Relaxed structures: YGaAl2N4

A uniaxial stress strained YGaAl2N4 along [0001]. Positive strain is tensile. Indices refer to the conventional cell of the ordered crystal (P3m1). The atoms and the rest of the lattice relaxed, so that the only stress is the imposed one.

YGaAl2N4 (P3m1), -1% uniaxial strain along [0001], relaxed in PBE (VASP):
{"group": "P3m1", "cell": {"a": 3.303, "c": 10.698}, "sites": [["Al", "1c", "2/3", "1/3", 0.2658], ["Al", "1c", "2/3", "1/3", 0.7317], ["Ga", "1b", "1/3", "2/3", 0.4984], ["N", "1b", "1/3", "2/3", 0.3134], ["N", "1b", "1/3", "2/3", 0.7839], ["N", "1c", "2/3", "1/3", 0.0904], ["N", "1c", "2/3", "1/3", 0.5541], ["Y", "1b", "1/3", "2/3", 0.0022]]}

YGaAl2N4 (P3m1), -2% uniaxial strain along [0001], relaxed in PBE (VASP):
{"group": "P3m1", "cell": {"a": 3.313, "c": 10.59}, "sites": [["Al", "1c", "2/3", "1/3", 0.2664], ["Al", "1c", "2/3", "1/3", 0.7321], ["Ga", "1b", "1/3", "2/3", 0.4989], ["N", "1b", "1/3", "2/3", 0.3128], ["N", "1b", "1/3", "2/3", 0.7835], ["N", "1c", "2/3", "1/3", 0.09], ["N", "1c", "2/3", "1/3", 0.5534], ["Y", "1b", "1/3", "2/3", 0.003]]}

YGaAl2N4 (P3m1), -3% uniaxial strain along [0001], relaxed in PBE (VASP):
{"group": "P3m1", "cell": {"a": 3.323, "c": 10.482}, "sites": [["Al", "1c", "2/3", "1/3", 0.267], ["Al", "1c", "2/3", "1/3", 0.7326], ["Ga", "1b", "1/3", "2/3", 0.4994], ["N", "1b", "1/3", "2/3", 0.3122], ["N", "1b", "1/3", "2/3", 0.7829], ["N", "1c", "2/3", "1/3", 0.0895], ["N", "1c", "2/3", "1/3", 0.5526], ["Y", "1b", "1/3", "2/3", 0.0038]]}

YGaAl2N4 (P3m1), -3% uniaxial strain along [0001], other dimensions held, relaxed in PBE (VASP):
{"group": "P3m1", "cell": {"a": 3.294, "c": 10.482}, "sites": [["Al", "1c", "2/3", "1/3", 0.2671], ["Al", "1c", "2/3", "1/3", 0.7324], ["Ga", "1b", "1/3", "2/3", 0.4992], ["N", "1b", "1/3", "2/3", 0.3126], ["N", "1b", "1/3", "2/3", 0.7829], ["N", "1c", "2/3", "1/3", 0.0901], ["N", "1c", "2/3", "1/3", 0.5529], ["Y", "1b", "1/3", "2/3", 0.0028]]}
